Relaxed structures from a DFT study of interstitial Co in HfO2 (P21/c)

They can include metastable forms and reference structures, such as a clean host or a free molecule. Learned potentials proposed many of the starting structures, and made any amorphous part.

A periodic cell (CoHf48O96, charge +2, atomic moments summing to 1 μB), relaxed in r2SCAN:
145
Lattice="-4.249 10.3634 -5.2171 -4.249 -10.3634 -5.2171 -6.8419 0 10.4537" pbc="T T T"
Hf -7.821 0.217 -8.775
O -8.722 -1.323 -7.685
O -6.855 -4.303 -7.029
O -6.899 0.873 -7.013
Hf -10.314 -0.216 -6.689
Hf -8.03 -2.809 -6.293
Hf -8.048 2.408 -6.271
O -6.307 -1.713 -6.069
O -6.317 3.466 -6.015
O -4.514 -9.093 -5.288
O -4.485 -3.928 -5.339
O -9.602 1.256 -5.312
O -4.491 1.26 -5.343
O -4.488 6.442 -5.334
O -9.119 -1.255 -5.11
O -7.287 -3.45 -4.416
O -7.275 1.74 -4.408
O -7.298 6.904 -4.406
Hf -10.672 -2.407 -4.151
Hf -5.612 -7.531 -4.127
Hf -5.559 -2.378 -4.145
Hf -5.559 2.824 -4.124
Hf -5.606 7.981 -4.126
Hf -8.469 -4.965 -3.692
Hf -3.357 -4.962 -3.688
Hf -8.407 0.217 -3.733
Hf -3.351 0.216 -3.69
Hf -8.468 5.396 -3.681
Hf -3.348 5.404 -3.694
O -6.754 -6.034 -3.406
O -11.822 -0.873 -3.408
O -6.71 -0.857 -3.438
O -6.747 4.316 -3.408
O -5.011 -8.984 -2.667
O -10.035 -3.857 -2.714
O -4.921 -3.843 -2.726
O -9.999 1.323 -2.737
O -4.913 1.341 -2.723
O -4.915 6.529 -2.723
O -4.438 -6.507 -2.49
O -9.46 -1.38 -2.538
O -4.422 -1.336 -2.494
O -9.557 3.834 -2.481
O -4.429 3.858 -2.491
O -7.719 -4.33 -1.798
O -2.606 -4.311 -1.809
O -7.726 0.85 -1.8
O -2.605 0.88 -1.799
O -7.725 6.048 -1.796
O -12.8 0.823 -1.695
Hf -10.9 -0.217 -1.648
Hf -6.004 -5.399 -1.513
Hf -5.993 -0.219 -1.521
Hf -6.004 4.968 -1.524
Hf -8.86 -2.833 -1.077
Hf -3.789 -2.809 -1.087
Hf -8.866 2.383 -1.078
Hf -3.796 2.378 -1.08
Hf -8.912 7.54 -1.081
O -7.186 -6.912 -0.788
O -7.161 -1.732 -0.806
O -2.06 -1.726 -0.801
O -12.31 -1.634 -0.78
O -7.175 3.46 -0.798
O -2.076 3.471 -0.799
O -7.197 8.625 -0.796
O -10.472 -3.915 -0.102
O -5.351 -3.928 -0.112
O -10.475 1.239 -0.116
O -5.362 1.255 -0.11
O -10.473 6.433 -0.098
O -5.352 6.437 -0.114
Co -12.779 0.002 0.016
O -9.987 -6.435 0.135
O -4.871 -6.437 0.126
O -9.957 -1.271 0.083
O -4.862 -1.255 0.123
O -9.984 3.922 0.13
O -4.873 3.928 0.124
O -8.147 -3.471 0.812
O -13.251 -3.445 0.81
O -13.254 1.637 0.813
O -8.164 1.726 0.814
O -3.062 1.732 0.819
O -8.154 6.897 0.811
O -8.164 -8.65 0.864
Hf -6.442 -7.554 1.088
Hf -11.498 -2.433 1.102
Hf -6.427 -2.379 1.093
Hf -11.509 2.838 1.109
Hf -6.434 2.809 1.1
Hf -9.314 -4.972 1.539
Hf -9.314 0.211 1.53
Hf -4.231 0.219 1.534
Hf -9.322 5.406 1.536
O -12.762 -0.821 1.726
O -7.616 -6.06 1.825
O -7.618 -0.88 1.812
O -2.498 -0.849 1.814
O -12.742 4.276 1.825
O -7.617 4.311 1.822
O -10.89 -3.856 2.508
O -5.793 -3.858 2.504
O -10.91 1.334 2.494
O -5.801 1.336 2.507
O -10.903 6.513 2.513
O -10.424 -6.507 2.741
O -10.46 -1.338 2.712
O -5.31 -1.341 2.737
O -5.302 3.843 2.739
O -10.41 3.851 2.737
O -10.404 9.031 2.756
O -8.591 -4.317 3.433
O -8.601 0.861 3.421
O -8.572 6.088 3.425
O -3.514 0.857 3.45
Hf -11.999 -5.391 3.711
Hf -6.875 -5.403 3.708
Hf -11.98 -0.181 3.714
Hf -6.872 -0.215 3.704
Hf -11.992 4.958 3.714
Hf -6.866 4.962 3.701
Hf -9.816 -7.929 4.147
Hf -9.753 2.377 4.149
Hf -9.805 7.527 4.141
Hf -9.76 -2.804 4.15
Hf -4.664 2.378 4.158
O -8.063 -6.917 4.44
O -8.046 -1.721 4.428
O -8.042 3.461 4.427
O -6.221 1.246 5.13
O -10.844 -1.246 5.336
O -10.841 3.932 5.348
O -10.842 -6.448 5.351
O -5.732 -1.259 5.357
O -10.842 9.124 5.367
O -9.023 -3.461 6.039
O -9.019 1.72 6.038
Hf -7.312 -2.377 6.318
Hf -7.306 2.804 6.316
Hf -5.085 0.182 6.753
O -8.464 -0.861 7.046
O -8.474 4.317 7.034
O -6.604 1.339 7.755
Hf -7.751 -0.211 8.938

A periodic cell (CoHf24O48, charge +4, net moment 3 μB), relaxed in HSE06:
73
Lattice="5.9776 -5.1817 -5.2301 5.9776 5.1817 -5.2301 3.3847 0 10.4407" pbc="T T T"
O 8.45 0.89 -7.003
Hf 10.108 -0.241 -6.702
O 8.987 -1.793 -6.019
O 10.86 1.229 -5.312
O 6.226 -1.231 -5.157
O 11.323 -1.298 -5.118
O 6.315 4.017 -5.125
O 8.051 -3.619 -4.438
O 8.1 1.793 -4.448
Hf 9.837 -2.37 -4.113
Hf 9.893 2.676 -4.149
Hf 6.979 0.241 -3.768
Hf 12.032 0.172 -3.694
Hf 6.544 -4.933 -3.542
O 8.637 -0.888 -3.465
O 5.36 1.33 -2.755
O 10.448 1.298 -2.726
O 5.172 -3.792 -2.642
O 5.938 -1.393 -2.598
O 10.933 -1.353 -2.503
O 5.748 3.851 -2.483
O 7.592 -4.359 -1.862
O 7.608 0.826 -1.83
O 12.757 0.875 -1.824
Hf 4.568 -0.254 -1.699
O 2.496 0.757 -1.562
Hf 9.351 -0.229 -1.521
Hf 14.455 -0.2 -1.548
Hf 6.489 2.383 -1.094
Hf 6.503 -2.83 -1.05
O 8.184 3.454 -0.909
O 8.208 -1.763 -0.818
O 3.059 -1.559 -0.797
O 4.783 1.157 -0.11
O 9.978 1.256 -0.135
O 5.419 -1.307 0.05
Co 2.575 0.006 -0.003
O 10.492 -1.257 0.108
O 7.224 -3.496 0.795
O 7.144 1.736 0.77
O 12.264 1.759 0.789
Hf 8.92 -2.366 1.082
Hf 8.902 2.783 1.05
Hf 6.016 0.197 1.522
Hf 11.12 0.228 1.495
O 2.636 -0.756 1.554
O 7.714 -0.876 1.796
O 12.861 -0.829 1.803
O 7.77 4.304 1.799
O 9.653 -3.838 2.526
O 4.419 1.325 2.503
O 9.537 1.353 2.476
O 4.841 -1.344 2.677
O 10.023 -1.299 2.699
O 10.075 3.857 2.702
O 6.723 0.876 3.404
Hf 3.393 -0.158 3.72
Hf 8.439 -0.173 3.667
Hf 5.573 -2.817 4.12
Hf 10.579 -2.676 4.121
Hf 10.634 2.371 4.087
Hf 5.589 2.397 4.153
O 7.27 -1.688 4.407
O 7.345 3.445 4.431
O 4.026 1.241 5.12
O 9.149 1.296 5.09
O 9.077 -3.877 5.152
O 4.489 -1.243 5.314
O 6.309 1.724 6.11
Hf 7.991 -2.356 6.251
Hf 8.004 2.799 6.295
Hf 5.122 0.156 6.713
O 6.901 -0.827 7.065

A periodic cell (CoHf24O48, charge +3, net moment 2 μB), relaxed in HSE06:
73
Lattice="5.9776 -5.1817 -5.2301 5.9776 5.1817 -5.2301 3.3847 0 10.4407" pbc="T T T"
O 8.458 0.904 -7.021
Hf 10.117 -0.223 -6.702
Hf 7.252 2.367 -6.335
O 8.989 -1.755 -6.011
O 10.844 1.254 -5.313
O 6.242 -1.255 -5.156
O 11.332 -1.275 -5.114
O 6.253 3.967 -5.102
O 8.097 1.759 -4.455
O 8.071 -3.608 -4.444
Hf 9.835 -2.363 -4.128
Hf 9.855 2.718 -4.133
Hf 6.971 0.224 -3.766
Hf 12.025 0.19 -3.696
Hf 6.604 -4.972 -3.544
O 8.631 -0.897 -3.449
O 5.368 1.333 -2.769
O 5.201 -3.805 -2.655
O 10.439 1.311 -2.725
O 5.91 -1.382 -2.589
O 10.929 -1.35 -2.506
O 5.739 3.848 -2.468
O 7.585 -4.343 -1.827
O 7.613 0.835 -1.831
O 12.746 0.87 -1.817
Hf 4.506 -0.216 -1.702
O 2.551 0.805 -1.655
Hf 9.348 -0.227 -1.525
Hf 14.448 -0.206 -1.539
Hf 6.481 -2.815 -1.053
Hf 6.491 2.38 -1.09
O 8.188 3.453 -0.888
O 8.194 -1.75 -0.818
O 3.038 -1.562 -0.786
O 4.836 1.205 -0.13
O 9.983 1.255 -0.129
Co 2.585 0.011 0.002
O 5.393 -1.28 0.053
O 10.486 -1.257 0.102
O 7.202 -3.473 0.805
O 7.163 1.738 0.781
O 12.281 1.743 0.785
Hf 8.917 -2.375 1.075
Hf 8.907 2.796 1.056
Hf 6.023 0.201 1.514
Hf 11.12 0.228 1.497
O 2.587 -0.797 1.647
O 7.727 -0.87 1.787
O 12.851 -0.841 1.807
O 7.763 4.312 1.799
O 9.62 -3.838 2.514
O 4.429 1.326 2.489
O 9.541 1.351 2.479
O 4.875 -1.344 2.687
O 10.033 -1.312 2.698
O 10.064 3.855 2.718
O 6.731 0.868 3.403
Hf 3.378 -0.174 3.693
Hf 8.447 -0.191 3.668
Hf 5.576 -2.81 4.128
Hf 10.619 -2.721 4.105
Hf 5.582 2.38 4.145
O 7.29 -1.709 4.397
O 7.32 3.443 4.42
O 9.106 -3.906 5.147
O 4.016 1.239 5.109
O 9.141 1.271 5.085
O 4.497 -1.242 5.326
O 6.305 1.722 6.086
Hf 8.015 -2.371 6.253
Hf 8.002 2.803 6.291
Hf 5.134 0.171 6.741
O 6.905 -0.847 7.031

A periodic cell (CoHf24O48, charge +2, net moment 1 μB), relaxed in HSE06:
73
Lattice="5.9776 -5.1817 -5.2301 5.9776 5.1817 -5.2301 3.3847 0 10.4407" pbc="T T T"
O 8.463 0.889 -7.024
Hf 10.14 -0.219 -6.714
Hf 7.26 -2.757 -6.326
Hf 7.273 2.366 -6.331
O 9.003 -1.745 -6.021
O 10.844 1.259 -5.318
O 6.241 -1.26 -5.151
O 11.334 -1.264 -5.113
O 6.232 3.946 -5.102
O 8.06 -3.555 -4.435
O 8.084 1.746 -4.446
Hf 9.814 -2.367 -4.136
Hf 9.828 2.756 -4.142
Hf 6.947 0.217 -3.755
Hf 12.014 0.201 -3.698
Hf 6.661 -4.974 -3.564
O 8.625 -0.887 -3.445
O 5.356 1.334 -2.766
O 5.221 -3.811 -2.668
O 10.431 1.322 -2.729
O 5.888 -1.373 -2.572
O 10.921 -1.347 -2.508
O 5.752 3.847 -2.472
O 7.584 -4.34 -1.801
O 7.614 0.842 -1.826
O 12.736 0.863 -1.812
Hf 4.449 -0.21 -1.676
O 2.55 0.819 -1.708
Hf 9.347 -0.223 -1.529
Hf 14.445 -0.21 -1.539
Hf 6.469 -2.807 -1.058
Hf 6.482 2.379 -1.087
O 8.19 3.452 -0.866
O 8.191 -1.745 -0.818
O 3.048 -1.623 -0.799
O 4.871 1.232 -0.134
O 9.986 1.255 -0.129
Co 2.571 0.003 -0.003
O 5.392 -1.267 0.062
O 10.485 -1.257 0.102
O 7.193 -3.46 0.814
O 7.18 1.738 0.79
O 12.282 1.741 0.788
Hf 8.917 -2.377 1.077
Hf 8.913 2.803 1.064
Hf 6.026 0.208 1.512
Hf 11.123 0.222 1.501
O 2.583 -0.817 1.7
O 7.735 -0.863 1.783
O 12.854 -0.846 1.8
O 7.757 4.316 1.797
O 9.602 -3.843 2.511
O 4.433 1.328 2.485
O 9.55 1.347 2.48
O 4.892 -1.339 2.691
O 10.04 -1.323 2.702
O 10.06 3.853 2.719
O 6.737 0.865 3.405
Hf 3.371 -0.184 3.687
Hf 8.458 -0.202 3.671
Hf 5.576 -2.807 4.126
Hf 5.579 2.376 4.139
O 7.3 -1.722 4.389
O 7.311 3.443 4.413
O 9.104 -3.917 5.139
O 4.011 1.242 5.107
O 9.138 1.262 5.085
O 4.503 -1.244 5.327
O 6.304 1.726 6.066
Hf 8.025 -2.376 6.26
Hf 8.01 2.802 6.29
Hf 5.144 0.183 6.746
O 6.907 -0.847 7.006

A periodic cell (CoHf24O48, charge +1, net moment 2 μB), relaxed in HSE06:
73
Lattice="5.9776 -5.1817 -5.2301 5.9776 5.1817 -5.2301 3.3847 0 10.4407" pbc="T T T"
O 8.457 0.852 -7.026
Hf 10.159 -0.219 -6.722
Hf 7.283 -2.776 -6.318
Hf 7.295 2.362 -6.336
O 9.015 -1.739 -6.021
O 10.851 1.249 -5.321
O 11.337 -1.262 -5.111
O 6.235 -1.25 -5.149
O 6.237 3.937 -5.105
O 8.015 -3.449 -4.378
O 8.072 1.738 -4.447
Hf 9.805 2.775 -4.15
Hf 9.791 -2.361 -4.131
Hf 6.927 0.219 -3.747
Hf 12.004 0.208 -3.7
Hf 6.723 -4.975 -3.571
O 8.631 -0.85 -3.443
O 5.35 1.336 -2.765
O 5.238 -3.82 -2.676
O 10.429 1.334 -2.73
O 5.872 -1.366 -2.564
O 10.914 -1.341 -2.507
O 5.758 3.844 -2.473
O 7.591 -4.337 -1.776
O 2.566 0.895 -1.829
O 7.613 0.853 -1.818
O 12.731 0.858 -1.809
Hf 4.388 -0.211 -1.671
Hf 9.342 -0.214 -1.527
Hf 14.45 -0.211 -1.539
Hf 6.455 -2.802 -1.066
Hf 6.468 2.376 -1.08
O 3.089 -1.725 -0.854
O 8.185 -1.74 -0.822
O 8.173 3.453 -0.819
O 4.866 1.242 -0.131
O 9.987 1.256 -0.128
Co 2.577 0.009 0
O 5.393 -1.265 0.073
O 10.484 -1.258 0.1
O 7.188 -3.452 0.818
O 7.18 1.733 0.799
O 12.287 1.737 0.793
Hf 8.914 -2.375 1.077
Hf 8.912 2.805 1.075
Hf 6.02 0.209 1.511
Hf 11.128 0.213 1.5
O 2.567 -0.895 1.821
O 7.74 -0.859 1.78
O 12.856 -0.856 1.792
O 7.749 4.316 1.8
O 9.577 -3.851 2.505
O 4.428 1.325 2.485
O 9.557 1.34 2.479
O 4.917 -1.332 2.697
O 10.042 -1.335 2.703
O 10.064 3.856 2.718
O 6.743 0.864 3.402
Hf 3.365 -0.211 3.7
Hf 8.467 -0.209 3.672
Hf 5.579 -2.807 4.126
Hf 5.581 2.374 4.128
O 7.305 -1.731 4.384
O 7.311 3.448 4.404
O 9.102 -3.92 5.128
O 4.013 1.251 5.109
O 9.134 1.26 5.083
O 4.501 -1.253 5.324
O 6.32 1.724 6.021
Hf 8.04 -2.382 6.266
Hf 8.024 2.803 6.283
Hf 5.15 0.209 6.733
O 6.901 -0.85 6.979

A periodic cell (CoHf24O48, net moment 1 μB), relaxed in HSE06:
73
Lattice="5.9776 -5.1817 -5.2301 5.9776 5.1817 -5.2301 3.3847 0 10.4407" pbc="T T T"
O 8.488 0.824 -6.999
Hf 10.255 -0.274 -6.799
Hf 7.314 -2.833 -6.32
Hf 7.302 2.365 -6.332
O 9.075 -1.81 -6.123
O 10.818 1.245 -5.367
O 11.524 -1.352 -5.217
O 6.229 3.924 -5.157
O 6.207 -1.273 -5.119
O 8.061 -3.463 -4.456
Co 9.358 0.355 -4.372
O 7.956 1.812 -4.348
Hf 9.828 -2.343 -4.216
Hf 11.962 0.146 -3.732
Hf 6.785 0.184 -3.673
O 8.462 -1.012 -3.377
O 10.369 1.329 -2.772
O 5.314 -3.865 -2.744
O 5.271 1.318 -2.732
O 5.831 3.809 -2.574
O 5.76 -1.355 -2.495
O 10.906 -1.351 -2.485
O 7.611 -4.326 -1.822
O 2.48 0.823 -1.814
O 7.614 0.795 -1.822
O 12.709 0.843 -1.839
Hf 14.442 -0.232 -1.566
Hf 9.332 -0.265 -1.506
Hf 4.21 -0.219 -1.527
Hf 6.441 -2.831 -1.086
Hf 6.482 2.35 -1.131
O 8.228 3.407 -0.87
O 8.151 -1.753 -0.799
O 3.054 -1.744 -0.808
O 4.898 1.234 -0.131
O 10.001 1.215 -0.136
O 5.37 -1.254 0.106
O 10.457 -1.286 0.117
O 7.161 -3.489 0.788
O 7.228 1.679 0.765
O 12.284 1.708 0.795
Hf 8.884 -2.411 1.086
Hf 3.796 -2.278 1.092
Hf 8.92 2.784 1.054
Hf 0.904 0.229 1.494
Hf 6.03 0.227 1.51
Hf 11.127 0.183 1.522
O 7.729 -0.896 1.802
O 12.854 -0.883 1.767
O 2.64 -0.806 1.783
O 7.736 4.266 1.785
O 9.548 -3.873 2.479
O 4.47 1.339 2.483
O 9.569 1.314 2.48
O 10.042 -1.358 2.717
O 4.935 -1.337 2.716
O 10.049 3.82 2.7
O 6.769 0.86 3.402
Hf 3.365 -0.205 3.687
Hf 8.474 -0.241 3.682
Hf 5.581 -2.829 4.122
Hf 5.581 2.351 4.128
O 7.291 -1.748 4.402
O 7.296 3.444 4.397
O 9.11 -3.938 5.086
O 4.007 1.239 5.103
O 9.115 1.238 5.084
O 4.513 -1.272 5.323
O 6.322 1.706 6.018
Hf 8.027 -2.402 6.293
Hf 8.049 2.797 6.268
Hf 5.151 0.194 6.733
O 6.871 -0.881 7.009

A periodic cell (CoHf24O48, charge -1), relaxed in HSE06:
73
Lattice="5.9776 -5.1817 -5.2301 5.9776 5.1817 -5.2301 3.3847 0 10.4407" pbc="T T T"
O 8.431 0.785 -7.02
Hf 10.195 -0.206 -6.747
Hf 7.299 -2.788 -6.319
Hf 7.311 2.349 -6.316
O 9.042 -1.735 -6.026
O 10.884 1.241 -5.358
O 6.225 -1.24 -5.133
O 11.348 -1.241 -5.108
O 6.215 3.917 -5.116
O 8.042 1.751 -4.44
O 7.984 -3.354 -4.35
Hf 9.779 -2.28 -4.104
Hf 6.864 0.251 -3.706
Hf 11.991 0.254 -3.709
O 8.607 -0.788 -3.435
O 5.277 -3.845 -2.728
O 5.302 1.345 -2.703
O 10.446 1.385 -2.739
O 5.814 -1.341 -2.551
O 10.917 -1.277 -2.496
O 5.769 3.849 -2.486
O 7.629 -4.35 -1.827
O 2.488 0.888 -1.828
O 7.611 0.885 -1.806
O 12.746 0.887 -1.818
Hf 4.188 -0.253 -1.492
Hf 9.34 -0.18 -1.538
Hf 14.456 -0.214 -1.54
Hf 6.47 -2.806 -1.134
Hf 6.428 2.37 -1.063
O 3.141 -1.928 -0.982
O 8.233 -1.755 -0.867
O 8.142 3.459 -0.794
O 4.807 1.274 -0.075
O 9.98 1.258 -0.116
O 5.581 -1.341 0.032
O 10.485 -1.25 0.11
O 7.228 -3.488 0.767
O 7.153 1.712 0.798
O 12.294 1.722 0.811
Co 3.388 0.339 0.863
Hf 3.85 -2.281 0.986
Hf 8.902 -2.374 1.067
Hf 8.87 2.798 1.09
Hf 0.847 0.206 1.539
Hf 5.932 0.17 1.528
Hf 11.126 0.209 1.517
O 7.721 -0.899 1.803
O 12.848 -0.867 1.786
O 7.721 4.309 1.813
O 2.499 -0.977 1.861
O 9.543 -3.844 2.489
O 9.545 1.33 2.488
O 4.452 1.43 2.574
O 10.041 -1.344 2.71
O 10.037 3.845 2.726
O 4.948 -1.322 2.779
O 6.749 0.871 3.417
Hf 3.365 -0.228 3.72
Hf 8.449 -0.217 3.674
Hf 5.575 -2.809 4.144
Hf 5.584 2.388 4.148
O 7.296 -1.724 4.42
O 7.302 3.466 4.413
O 9.124 -3.924 5.092
O 4.019 1.236 5.128
O 9.098 1.253 5.108
O 4.469 -1.271 5.351
O 6.317 1.73 6.027
Hf 8.042 -2.352 6.307
Hf 8.039 2.8 6.31
Hf 5.139 0.214 6.748
O 6.854 -0.86 7.002

A periodic cell (CoHf24O48, charge +5, net moment 2 μB), relaxed in HSE06:
73
Lattice="5.9776 -5.1817 -5.2301 5.9776 5.1817 -5.2301 3.3847 0 10.4407" pbc="T T T"
O 8.465 0.878 -7.007
Hf 10.12 -0.246 -6.715
Hf 7.29 2.349 -6.338
O 9.002 -1.795 -6.019
O 10.874 1.22 -5.307
O 6.219 -1.233 -5.157
O 11.336 -1.306 -5.133
O 6.358 4.009 -5.127
O 8.062 -3.607 -4.426
O 8.126 1.782 -4.435
Hf 9.841 -2.371 -4.113
Hf 9.91 2.674 -4.134
Hf 6.986 0.235 -3.764
Hf 12.022 0.128 -3.749
Hf 6.567 -4.93 -3.534
O 8.657 -0.881 -3.459
O 5.37 1.33 -2.75
O 10.521 1.304 -2.697
O 5.185 -3.79 -2.645
O 5.95 -1.401 -2.588
O 10.969 -1.324 -2.503
O 5.764 3.846 -2.493
O 7.584 -4.361 -1.83
O 7.616 0.819 -1.821
O 12.822 0.907 -1.79
Hf 4.574 -0.255 -1.702
O 2.497 0.75 -1.565
Hf 9.353 -0.228 -1.517
Hf 6.507 2.385 -1.103
Hf 6.507 -2.814 -1.034
O 8.201 3.451 -0.903
O 8.225 -1.778 -0.81
O 3.087 -1.566 -0.788
O 4.772 1.143 -0.096
O 9.966 1.263 -0.125
Co 2.606 0.013 0.007
O 5.434 -1.31 0.065
O 10.501 -1.248 0.105
O 7.126 1.759 0.784
O 12.263 1.752 0.766
O 7.213 -3.483 0.874
Hf 8.931 -2.357 1.096
Hf 8.888 2.776 1.064
Hf 6.025 0.202 1.534
Hf 11.126 0.221 1.5
O 2.654 -0.749 1.565
O 7.74 -0.84 1.783
O 12.874 -0.827 1.798
O 7.792 4.321 1.82
O 9.659 -3.845 2.538
O 4.426 1.35 2.524
O 9.545 1.352 2.489
O 4.832 -1.315 2.687
O 10.035 -1.301 2.697
O 10.119 3.842 2.702
O 6.73 0.877 3.43
Hf 8.451 -0.165 3.667
Hf 3.383 -0.127 3.731
Hf 8.618 4.932 3.694
Hf 10.598 -2.667 4.125
Hf 5.499 -2.722 4.164
Hf 5.598 2.409 4.157
O 7.286 -1.748 4.353
O 7.348 3.514 4.428
O 4.039 1.251 5.135
O 9.162 1.307 5.097
O 9.101 -3.895 5.156
O 4.495 -1.234 5.322
O 6.324 1.744 6.108
Hf 8.001 -2.375 6.245
Hf 8.02 2.8 6.302
Hf 5.152 0.176 6.712
O 6.924 -0.825 7.037

A periodic cell (CoHf24O48, charge +5, net moment 4 μB), relaxed in HSE06:
73
Lattice="5.9776 -5.1817 -5.2301 5.9776 5.1817 -5.2301 3.3847 0 10.4407" pbc="T T T"
O 8.469 0.89 -7.004
Hf 10.127 -0.236 -6.701
Hf 7.277 2.374 -6.347
O 9.004 -1.786 -6.018
O 10.884 1.228 -5.3
O 6.228 -1.225 -5.159
O 11.336 -1.305 -5.112
O 6.323 4.019 -5.127
O 8.062 -3.609 -4.43
O 8.111 1.793 -4.439
Hf 9.839 -2.366 -4.107
Hf 9.9 2.676 -4.142
Hf 6.988 0.241 -3.759
Hf 12.022 0.156 -3.693
Hf 6.566 -4.934 -3.539
O 8.646 -0.881 -3.456
O 5.369 1.335 -2.748
O 10.464 1.299 -2.711
O 5.19 -3.788 -2.642
O 5.95 -1.395 -2.59
O 10.945 -1.344 -2.498
O 5.765 3.85 -2.48
O 7.597 -4.361 -1.836
O 7.61 0.823 -1.811
O 12.779 0.89 -1.813
Hf 4.576 -0.25 -1.695
O 2.508 0.758 -1.563
Hf 9.352 -0.226 -1.515
Hf 14.5 -0.194 -1.545
Hf 6.499 2.392 -1.088
Hf 6.51 -2.82 -1.048
O 8.199 3.448 -0.895
O 8.222 -1.766 -0.799
O 3.078 -1.559 -0.792
O 4.793 1.155 -0.094
O 9.985 1.258 -0.123
Co 2.598 0.014 0.004
O 5.435 -1.309 0.059
O 10.51 -1.253 0.107
O 7.241 -3.493 0.838
O 7.157 1.73 0.798
O 12.278 1.766 0.778
Hf 8.958 -2.373 1.089
Hf 8.92 2.782 1.058
Hf 6.008 0.193 1.53
Hf 11.142 0.229 1.499
O 2.653 -0.75 1.564
O 7.723 -0.882 1.801
O 12.884 -0.821 1.793
O 7.779 4.314 1.8
O 9.672 -3.84 2.534
O 4.434 1.33 2.517
O 9.553 1.353 2.483
O 4.848 -1.336 2.68
O 10.039 -1.295 2.695
O 10.09 3.857 2.7
O 6.743 0.872 3.421
Hf 3.397 -0.154 3.732
Hf 8.479 -0.153 3.671
Hf 5.552 -2.801 4.127
Hf 10.602 -2.67 4.124
Hf 5.592 2.403 4.157
O 7.277 -1.688 4.376
O 7.352 3.461 4.413
O 4.035 1.246 5.131
O 9.163 1.308 5.094
O 9.091 -3.871 5.153
O 4.504 -1.243 5.316
O 6.321 1.736 6.106
Hf 8.014 -2.363 6.262
Hf 8.023 2.795 6.301
Hf 5.144 0.16 6.712
O 6.923 -0.822 7.047

A periodic cell (CoHf24O48, charge +1), relaxed in HSE06:
73
Lattice="5.9776 -5.1817 -5.2301 5.9776 5.1817 -5.2301 3.3847 0 10.4407" pbc="T T T"
O 8.443 0.868 -7.018
Hf 10.143 -0.215 -6.726
Hf 7.256 -2.791 -6.314
Hf 7.267 2.373 -6.317
O 9.004 -1.754 -6.042
O 10.832 1.266 -5.33
O 6.229 -1.275 -5.142
O 11.326 -1.246 -5.12
O 6.131 3.894 -5.096
O 8.054 -3.525 -4.434
O 8.055 1.742 -4.435
Hf 9.791 -2.381 -4.159
Hf 9.8 2.783 -4.159
Hf 6.913 0.207 -3.745
Hf 11.993 0.208 -3.706
Hf 6.689 -4.991 -3.621
O 8.612 -0.883 -3.454
O 5.337 1.334 -2.763
O 5.221 -3.82 -2.687
O 10.417 1.33 -2.74
O 5.859 -1.363 -2.551
O 10.902 -1.348 -2.516
O 5.745 3.846 -2.479
O 7.577 -4.337 -1.817
O 7.614 0.85 -1.831
O 12.716 0.86 -1.811
O 2.53 0.826 -1.738
Hf 4.391 -0.189 -1.616
Hf 9.336 -0.225 -1.539
Hf 14.421 -0.225 -1.534
Hf 6.451 -2.811 -1.081
Hf 6.485 2.388 -1.1
O 3.035 -1.681 -0.823
O 8.176 -1.743 -0.825
O 8.192 3.464 -0.847
O 4.958 1.282 -0.15
O 9.977 1.253 -0.134
Co 2.541 -0.018 -0.015
O 5.392 -1.261 0.071
O 10.466 -1.259 0.101
O 7.179 -3.461 0.805
O 7.207 1.735 0.795
O 12.265 1.743 0.797
Hf 8.903 -2.383 1.073
Hf 8.913 2.808 1.072
Hf 6.024 0.22 1.501
Hf 11.108 0.219 1.506
O 2.565 -0.842 1.721
O 7.727 -0.868 1.781
O 12.834 -0.85 1.795
O 7.737 4.315 1.796
O 9.575 -3.852 2.51
O 4.428 1.326 2.47
O 9.541 1.342 2.485
O 4.889 -1.336 2.689
O 10.027 -1.337 2.706
O 10.039 3.849 2.724
O 6.728 0.859 3.403
Hf 3.355 -0.187 3.674
Hf 8.451 -0.215 3.674
Hf 5.562 -2.805 4.125
Hf 5.556 2.369 4.127
O 7.289 -1.729 4.392
O 7.263 3.439 4.402
O 9.073 -3.927 5.13
O 3.985 1.241 5.098
O 9.116 1.238 5.09
O 4.506 -1.247 5.327
O 6.271 1.72 6.049
Hf 8.013 -2.374 6.281
Hf 7.982 2.789 6.297
Hf 5.136 0.181 6.751
O 6.896 -0.841 7.007

A periodic cell (CoHf24O48, charge +5, net moment 2 μB), relaxed in DD-RSH-CAM:
73
Lattice="5.9776 -5.1817 -5.2301 5.9776 5.1817 -5.2301 3.3847 0 10.4407" pbc="T T T"
O 8.487 0.925 -7.013
Hf 10.113 -0.239 -6.687
O 8.987 -1.779 -5.999
O 10.952 1.219 -5.273
O 6.231 -1.223 -5.162
O 11.308 -1.349 -5.102
O 6.365 4.051 -5.127
O 8.129 1.773 -4.469
O 8.031 -3.606 -4.42
Hf 9.814 -2.398 -4.103
Hf 9.901 2.665 -4.136
Hf 7 0.246 -3.775
Hf 11.956 0.065 -3.643
Hf 6.557 -4.943 -3.512
O 8.647 -0.893 -3.444
O 5.378 1.342 -2.751
O 10.447 1.289 -2.714
O 5.205 -3.774 -2.631
O 5.937 -1.376 -2.605
O 10.929 -1.361 -2.492
O 5.751 3.861 -2.464
O 12.759 0.898 -1.862
O 7.596 -4.355 -1.799
O 7.607 0.825 -1.835
Hf 4.561 -0.223 -1.722
Hf 14.461 -0.166 -1.556
O 2.5 0.749 -1.564
Hf 9.334 -0.211 -1.51
Hf 6.496 -2.774 -1.116
Hf 6.515 2.397 -1.091
O 8.194 3.446 -0.909
O 8.223 -1.758 -0.782
O 3.093 -1.567 -0.783
O 4.724 1.09 -0.069
O 9.993 1.272 -0.125
Co 2.587 0.002 0.012
O 5.456 -1.351 0.06
O 10.533 -1.227 0.107
O 7.311 -3.534 0.823
O 7.144 1.718 0.76
O 12.287 1.767 0.771
Hf 9.064 -2.301 1.098
Hf 8.905 2.78 1.05
Hf 6.03 0.174 1.53
Hf 11.164 0.261 1.506
O 2.645 -0.754 1.585
O 7.716 -0.947 1.811
O 12.886 -0.817 1.822
O 7.768 4.343 1.765
O 9.681 -3.81 2.525
O 4.446 1.318 2.525
O 9.562 1.357 2.48
O 4.854 -1.351 2.677
O 10.057 -1.273 2.702
O 10.054 3.868 2.697
O 6.759 0.886 3.379
Hf 3.409 -0.157 3.724
Hf 8.457 -0.173 3.67
Hf 5.584 -2.802 4.124
Hf 10.597 -2.675 4.129
Hf 10.64 2.381 4.09
Hf 5.628 2.383 4.152
O 7.272 -1.664 4.421
O 7.372 3.465 4.431
O 4.037 1.261 5.131
O 9.168 1.312 5.094
O 9.083 -3.867 5.152
O 4.478 -1.23 5.319
O 6.324 1.729 6.092
Hf 8.003 -2.348 6.236
Hf 8.008 2.803 6.296
Hf 5.132 0.151 6.723
O 6.906 -0.822 7.068
